Relaxed structures: CdHg2ZnTe4

One point defect at a time was put into CdHg2ZnTe4: Cd-on-Zn antisite; Hg-on-Zn antisite; Te interstitial. The perfect cell has 32 atoms. Its lattice was held, and the atoms relaxed.

CdHg2ZnTe4 (P-4m2), relaxed in r2SCAN+rVV10 (our DFT code):
{"group": "P-4m2", "cell": {"a": 4.525, "c": 12.867}, "sites": [["Cd", "1c", 0.5, 0.5, 0.5], ["Hg", "2e", 0, 0, 0.2401], ["Te", "2g", 0, 0.5, 0.1095], ["Te", "2g", 0, 0.5, 0.6294], ["Zn", "1b", 0.5, 0.5, 0]]}

A neutral Cd-on-Zn antisite in CdHg2ZnTe4 (P-4m2), 32-atom cell, relaxed in HSE06 (our DFT code):
{"group": "I-4m2", "cell": {"a": 9.118, "c": 25.869}, "sites": [["Cd", "2a", 0, 0, 0], ["Cd", "2b", 0, 0, 0.5], ["Cd", "2d", 0, 0.5, 0.75], ["Cd", "4f", 0, 0.5, 0.5025], ["Hg", "16j", 0.246, 0.2529, 0.1285], ["Te", "8i", 0, 0.2394, 0.6909], ["Te", "8i", 0, 0.2479, 0.9346], ["Te", "8i", 0, 0.25, 0.1948], ["Te", "8i", 0, 0.2528, 0.4371], ["Zn", "2c", 0, 0.5, 0.25], ["Zn", "4e", 0, 0, 0.2505]]}

A neutral Cd-on-Zn antisite in CdHg2ZnTe4 (P-4m2), 32-atom cell, relaxed in PBEsol (our DFT code):
{"group": "I-4m2", "cell": {"a": 9.03, "c": 25.651}, "sites": [["Cd", "2a", 0, 0, 0], ["Cd", "2c", 0, 0.5, 0.25], ["Cd", "2d", 0, 0.5, 0.75], ["Cd", "4e", 0, 0, 0.2472], ["Hg", "16j", 0.2457, 0.2469, 0.3786], ["Te", "8i", 0, 0.2469, 0.6874], ["Te", "8i", 0, 0.25, 0.4454], ["Te", "8i", 0, 0.2523, 0.1846], ["Te", "8i", 0, 0.2611, 0.9413], ["Zn", "2b", 0, 0, 0.5], ["Zn", "4f", 0, 0.5, 0.5004]]}

A neutral Cd-on-Zn antisite in CdHg2ZnTe4 (P-4m2), 32-atom cell, relaxed in r2SCAN (our DFT code):
{"group": "I-4m2", "cell": {"a": 9.109, "c": 25.899}, "sites": [["Cd", "2a", 0, 0, 0], ["Cd", "2c", 0, 0.5, 0.25], ["Cd", "2d", 0, 0.5, 0.75], ["Cd", "4e", 0, 0, 0.2471], ["Hg", "16j", 0.2453, 0.2466, 0.3788], ["Te", "8i", 0, 0.2468, 0.6874], ["Te", "8i", 0, 0.2501, 0.4456], ["Te", "8i", 0, 0.2524, 0.1845], ["Te", "8i", 0, 0.2614, 0.9413], ["Zn", "2b", 0, 0, 0.5], ["Zn", "4f", 0, 0.5, 0.5007]]}

A neutral Cd-on-Zn antisite in CdHg2ZnTe4 (P-4m2), 32-atom cell, relaxed in r2SCAN+rVV10 (our DFT code):
{"group": "I-4m2", "cell": {"a": 9.05, "c": 25.735}, "sites": [["Cd", "2a", 0, 0, 0], ["Cd", "2b", 0, 0, 0.5], ["Cd", "2d", 0, 0.5, 0.75], ["Cd", "4f", 0, 0.5, 0.5032], ["Hg", "16j", 0.245, 0.2537, 0.1288], ["Te", "8i", 0, 0.2386, 0.6912], ["Te", "8i", 0, 0.2473, 0.9343], ["Te", "8i", 0, 0.2499, 0.1957], ["Te", "8i", 0, 0.2535, 0.4375], ["Zn", "2c", 0, 0.5, 0.25], ["Zn", "4e", 0, 0, 0.2506]]}

A neutral Cd-on-Zn antisite in CdHg2ZnTe4 (P-4m2), 32-atom cell, relaxed in LDA (CP2K):
{"group": "I-4m2", "cell": {"a": 8.975, "c": 25.479}, "sites": [["Cd", "2a", 0, 0, 0], ["Cd", "2c", 0, 0.5, 0.25], ["Cd", "2d", 0, 0.5, 0.75], ["Cd", "4e", 0, 0, 0.2471], ["Hg", "16j", 0.2455, 0.2468, 0.3787], ["Te", "8i", 0, 0.2468, 0.6874], ["Te", "8i", 0, 0.25, 0.4456], ["Te", "8i", 0, 0.2525, 0.1845], ["Te", "8i", 0, 0.2616, 0.9413], ["Zn", "2b", 0, 0, 0.5], ["Zn", "4f", 0, 0.5, 0.5003]]}

A neutral Hg-on-Zn antisite in CdHg2ZnTe4 (P-4m2), 32-atom cell, relaxed in HSE06 (our DFT code):
{"group": "I-4m2", "cell": {"a": 9.118, "c": 25.869}, "sites": [["Cd", "2c", 0, 0.5, 0.25], ["Cd", "2d", 0, 0.5, 0.75], ["Cd", "4e", 0, 0, 0.2475], ["Hg", "2a", 0, 0, 0], ["Hg", "16j", 0.246, 0.2472, 0.3785], ["Te", "8i", 0, 0.2472, 0.6871], ["Te", "8i", 0, 0.25, 0.4447], ["Te", "8i", 0, 0.2521, 0.1846], ["Te", "8i", 0, 0.2607, 0.9408], ["Zn", "2b", 0, 0, 0.5], ["Zn", "4f", 0, 0.5, 0.5003]]}

A neutral Hg-on-Zn antisite in CdHg2ZnTe4 (P-4m2), 32-atom cell, relaxed in PBEsol (our DFT code):
{"group": "I-4m2", "cell": {"a": 9.03, "c": 25.651}, "sites": [["Cd", "2c", 0, 0.5, 0.25], ["Cd", "2d", 0, 0.5, 0.75], ["Cd", "4e", 0, 0, 0.247], ["Hg", "2a", 0, 0, 0], ["Hg", "16j", 0.2455, 0.2467, 0.3786], ["Te", "8i", 0, 0.2468, 0.6875], ["Te", "8i", 0, 0.25, 0.4454], ["Te", "8i", 0, 0.2525, 0.1845], ["Te", "8i", 0, 0.2617, 0.941], ["Zn", "2b", 0, 0, 0.5], ["Zn", "4f", 0, 0.5, 0.5003]]}

A neutral Hg-on-Zn antisite in CdHg2ZnTe4 (P-4m2), 32-atom cell, relaxed in r2SCAN (our DFT code):
{"group": "I-4m2", "cell": {"a": 9.109, "c": 25.899}, "sites": [["Cd", "2c", 0, 0.5, 0.25], ["Cd", "2d", 0, 0.5, 0.75], ["Cd", "4e", 0, 0, 0.2469], ["Hg", "2a", 0, 0, 0], ["Hg", "16j", 0.2452, 0.2466, 0.3787], ["Te", "8i", 0, 0.2467, 0.6875], ["Te", "8i", 0, 0.2501, 0.4456], ["Te", "8i", 0, 0.2525, 0.1844], ["Te", "8i", 0, 0.262, 0.9411], ["Zn", "2b", 0, 0, 0.5], ["Zn", "4f", 0, 0.5, 0.5005]]}

A neutral Hg-on-Zn antisite in CdHg2ZnTe4 (P-4m2), 32-atom cell, relaxed in r2SCAN+rVV10 (our DFT code):
{"group": "I-4m2", "cell": {"a": 9.05, "c": 25.735}, "sites": [["Cd", "2c", 0, 0.5, 0.25], ["Cd", "2d", 0, 0.5, 0.75], ["Cd", "4e", 0, 0, 0.2466], ["Hg", "2a", 0, 0, 0], ["Hg", "16j", 0.245, 0.2463, 0.3788], ["Te", "8i", 0, 0.2464, 0.6875], ["Te", "8i", 0, 0.2501, 0.4457], ["Te", "8i", 0, 0.2528, 0.1842], ["Te", "8i", 0, 0.262, 0.941], ["Zn", "2b", 0, 0, 0.5], ["Zn", "4f", 0, 0.5, 0.5004]]}

A neutral Hg-on-Zn antisite in CdHg2ZnTe4 (P-4m2), 32-atom cell, relaxed in LDA (CP2K):
{"group": "I-4m2", "cell": {"a": 8.975, "c": 25.479}, "sites": [["Cd", "2c", 0, 0.5, 0.25], ["Cd", "2d", 0, 0.5, 0.75], ["Cd", "4e", 0, 0, 0.2468], ["Hg", "2a", 0, 0, 0], ["Hg", "16j", 0.2452, 0.2466, 0.3786], ["Te", "8i", 0, 0.2465, 0.6875], ["Te", "8i", 0, 0.25, 0.4456], ["Te", "8i", 0, 0.2527, 0.1844], ["Te", "8i", 0, 0.2621, 0.941], ["Zn", "2b", 0, 0, 0.5], ["Zn", "4f", 0, 0.5, 0.5003]]}

A neutral Te interstitial in CdHg2ZnTe4 (P-4m2), 32-atom cell, relaxed in HSE06 (our DFT code):
33
Lattice="0 9.1183 0 -9.1183 0 0 4.5591 4.5591 12.9344" pbc="T T T"
Zn -6.764 2.322 0.017
Zn -2.409 2.337 0.006
Zn -2.401 6.84 0.246
Zn -6.766 6.904 0.167
Te -0.02 2.233 1.242
Te -4.578 2.367 1.541
Te 0.002 6.953 1.481
Te -4.603 6.851 1.704
Hg -0.061 4.487 2.812
Hg 0.02 9.277 3.122
Hg -4.555 9.205 3.19
Hg -4.615 4.549 3.358
Te -7.067 4.443 4.682
Te -2.15 4.647 4.697
Te -6.859 9.307 4.808
Te -2.241 9.373 4.791
Cd 2.045 6.871 6.103
Cd -2.01 7.059 6.3
Cd -2.256 2.506 6.512
Cd 2.327 2.38 6.605
Te -4.509 6.073 6.981
Te 0.067 7.004 8.153
Te 0.009 11.417 8.183
Te -4.498 11.741 8.261
Te -5.354 7.064 9.36
Hg 0.081 4.65 9.669
Hg -4.206 9.524 9.813
Hg 0.169 9.244 9.994
Hg -4.545 4.56 10.482
Te -2.063 4.568 11.611
Te -2.134 9.224 11.641
Te 2.068 4.499 11.704
Te 2.37 9.24 11.667

A neutral Te interstitial in CdHg2ZnTe4 (P-4m2), 32-atom cell, relaxed in PBEsol (our DFT code):
33
Lattice="0 9.0302 0 -9.0302 0 0 4.5151 4.5151 12.8256" pbc="T T T"
Zn -6.682 2.275 0.02
Zn -2.406 2.291 -0.001
Zn -6.705 6.816 0.161
Zn -2.365 6.761 0.249
Te -0.023 2.168 1.193
Te -4.533 2.371 1.536
Te 0.006 6.908 1.465
Te -4.557 6.746 1.677
Hg -0.079 4.43 2.715
Hg -4.515 9.104 3.11
Hg 0.024 9.204 3.141
Hg -4.583 4.511 3.405
Te -7.054 4.375 4.643
Te -2.102 4.621 4.665
Te -6.764 9.22 4.782
Te -2.245 9.283 4.753
Cd 2.002 6.793 6.035
Cd -2.001 7.005 6.278
Cd -2.232 2.483 6.449
Cd -6.69 2.357 6.573
Te -4.479 5.964 6.895
Te 0.075 6.968 8.094
Te 0.015 11.273 8.102
Te -4.43 11.717 8.198
Te -5.361 7.025 9.266
Hg 0.094 4.601 9.54
Hg -4.159 9.463 9.677
Hg 0.163 9.172 9.967
Hg -4.484 4.61 10.448
Te -1.998 4.505 11.521
Te 2.028 4.438 11.608
Te -2.14 9.111 11.555
Te 2.393 9.129 11.578

A neutral Te interstitial in CdHg2ZnTe4 (P-4m2), 32-atom cell, relaxed in r2SCAN (our DFT code):
33
Lattice="0 9.109 0 -9.109 0 0 4.5545 4.5545 12.9495" pbc="T T T"
Zn -6.744 2.277 0.013
Zn -2.436 2.32 0.014
Zn -6.767 6.89 0.169
Zn -2.39 6.826 0.258
Te -0.022 2.186 1.209
Te -4.586 2.397 1.547
Te 0.005 6.999 1.482
Te -4.601 6.8 1.694
Hg -0.058 4.495 2.692
Hg -4.558 9.186 3.114
Hg 0.032 9.322 3.204
Hg -4.624 4.552 3.467
Te -7.121 4.388 4.681
Te -2.101 4.635 4.678
Te -6.815 9.257 4.835
Te -2.275 9.358 4.797
Cd 1.979 6.811 6.111
Cd -2.017 7.033 6.291
Cd -2.251 2.503 6.507
Cd -6.749 2.34 6.625
Te -4.532 6.072 6.982
Te 0.033 7.051 8.174
Te 0.018 11.363 8.183
Te -4.472 11.804 8.265
Te -5.348 7.096 9.37
Hg 0.105 4.654 9.584
Hg -4.118 9.539 9.712
Hg 0.177 9.291 10.125
Hg -4.548 4.628 10.6
Te -2.024 4.537 11.615
Te 2.02 4.484 11.723
Te -2.166 9.194 11.687
Te 2.418 9.218 11.721

A neutral Te interstitial in CdHg2ZnTe4 (P-4m2), 32-atom cell, relaxed in r2SCAN+rVV10 (our DFT code):
33
Lattice="0 9.0498 0 -9.0498 0 0 4.5249 4.5249 12.8674" pbc="T T T"
Zn -6.68 2.232 0.005
Zn -2.434 2.286 0.005
Zn -6.736 6.841 0.17
Zn -2.353 6.787 0.278
Te -0.019 2.127 1.188
Te -4.556 2.431 1.549
Te 0.014 7.026 1.509
Te -4.573 6.71 1.685
Hg -0.054 4.486 2.551
Hg -4.534 9.127 2.997
Hg 0.047 9.354 3.306
Hg -4.602 4.539 3.564
Te -7.132 4.301 4.636
Te -2.039 4.601 4.625
Te -6.712 9.154 4.826
Te -2.31 9.294 4.77
Cd 1.893 6.711 6.065
Cd -2.018 6.974 6.251
Cd -2.228 2.491 6.459
Cd -6.663 11.342 6.596
Te -4.535 6.01 6.913
Te 0.005 7.055 8.144
Te 0.033 11.246 8.123
Te -4.418 11.78 8.221
Te -5.339 7.062 9.294
Hg 0.11 4.625 9.435
Hg -4.069 9.476 9.577
Hg 0.183 9.289 10.163
Hg -4.52 4.639 10.585
Te -1.98 4.488 11.514
Te 1.975 4.44 11.63
Te -2.188 9.118 11.617
Te 2.462 9.155 11.665

A neutral Te interstitial in CdHg2ZnTe4 (P-4m2), 32-atom cell, relaxed in LDA (CP2K):
33
Lattice="0 8.9754 0 -8.9754 0 0 4.4877 4.4877 12.7397" pbc="T T T"
Zn -6.633 2.268 0.018
Zn -6.648 6.777 0.161
Zn -2.351 6.73 0.267
Te -0.018 2.146 1.167
Te 0.016 6.876 1.448
Te -4.496 2.368 1.519
Te -4.528 6.699 1.681
Hg -0.075 4.405 2.67
Hg -4.492 9.06 3.086
Hg 0.023 9.152 3.119
Hg -4.541 4.475 3.403
Te -7.021 4.335 4.599
Te -2.062 4.605 4.631
Te -6.724 9.169 4.749
Te -2.236 9.238 4.717
Cd 1.973 6.746 5.974
Cd -2.006 6.983 6.249
Cd -2.212 2.477 6.402
Cd -6.659 2.342 6.535
Te -4.467 5.923 6.83
Te 0.073 6.921 8.04
Te 0.011 11.205 8.055
Te -4.403 11.632 8.14
Te -5.332 6.963 9.213
Hg 0.084 4.571 9.495
Hg -4.149 9.393 9.637
Hg 0.165 9.1 9.891
Hg -4.463 4.547 10.358
Te 2.014 4.409 11.542
Te -1.989 4.481 11.452
Te -2.118 9.059 11.482
Te 2.38 9.094 11.511
Zn 2.105 6.772 12.729
